Relaxed structures: WReS2Se2

Hydrostatic pressure was applied to WReS2Se2. The atoms and the lattice relaxed at each pressure.

WReS2Se2 (P-6m2), at 2 GPa, spin-polarized, relaxed in PBE+D3(BJ) (GPAW):
{"group": "P-6m2", "cell": {"a": 3.234, "c": 11.925}, "sites": [["Re", "1e", "2/3", "1/3", 0], ["S", "2g", 0, 0, 0.1244], ["Se", "2i", "2/3", "1/3", 0.3577], ["W", "1b", 0, 0, 0.5]]}

WReS2Se2 (P-6m2), at 4 GPa, spin-polarized, relaxed in PBE+D3(BJ) (GPAW):
{"group": "P-6m2", "cell": {"a": 3.208, "c": 11.771}, "sites": [["Re", "1e", "2/3", "1/3", 0], ["S", "2g", 0, 0, 0.1272], ["Se", "2i", "2/3", "1/3", 0.3553], ["W", "1b", 0, 0, 0.5]]}

WReS2Se2 (P-6m2), at 6 GPa, spin-polarized, relaxed in PBE+D3(BJ) (GPAW):
{"group": "P-6m2", "cell": {"a": 3.182, "c": 11.665}, "sites": [["Re", "1e", "2/3", "1/3", 0], ["S", "2g", 0, 0, 0.1295], ["Se", "2i", "2/3", "1/3", 0.3535], ["W", "1b", 0, 0, 0.5]]}
